Sc2SnO5 (Cmcm)

Sc2SnO5 was built from Al2SnO5 (Cmcm; itself made from Al2TiO5 by substitution) by replacing Al by Sc.

Structure relaxed by PBEsol in the program VASP. Also run on that structure: r2SCAN (VASP). Relaxed separately: the machine-learned potential SevenNet-0.

Computing times, on virtual CPUs of a shared server
Method | k-points | One run
PBEsol (VASP) | 8×8×3 | 3.9 min on 4 CPUs
r2SCAN (VASP) | 8×8×3 | 3.9 min on 8 CPUs
SevenNet-0 | n/a | under 1 s on 1 CPU
One run is the wall time to compute the 16-atom cell from scratch, at fixed geometry with those k-points, plus any analysis of its bands, orbitals and charges, which differs between methods.

In PBEsol, the valence edge lies off the points of symmetry and was only roughly located, which at times puts the hole mass 10% or more off.

data_Sc2SnO5
_symmetry_space_group_name_H-M 'Cmcm'
_symmetry_Int_Tables_number 63
_cell_length_a 3.929
_cell_length_b 10.424
_cell_length_c 10.441
_cell_angle_alpha 90
_cell_angle_beta 90
_cell_angle_gamma 90
loop_
_atom_site_label
_atom_site_fract_x
_atom_site_fract_y
_atom_site_fract_z
O1 0 0.2004 0.5817
O2 0 0.5457 0.1135
O3 0 0.2498 0.25
Sc1 0 0.3611 0.0622
Sn1 0 0.6814 0.25

Sc has 6 O at 2.00 to 2.28 Å; Sn has 6 O at 2.01 to 2.15 Å.

Property | Method and value
Band gap (eV) | PBEsol gives 3.49, r2SCAN gives 4.15
Formation energy (eV/atom) | PBEsol gives −2.924, SevenNet-0 gives −2.867
Volume per atom (Å³) | PBEsol gives 13.36, SevenNet-0 gives 13.78
Bulk modulus (GPa) | SevenNet-0 gives 148
Harmonic-mean hole mass (m_e) | PBEsol gives 1.57

In PBEsol the gap is indirect; the valence edge is mainly O p; the conduction edge is mainly Sc d and Sn s.

At 0 K, SevenNet-0 finds no imaginary vibration in a supercell of 64 atoms.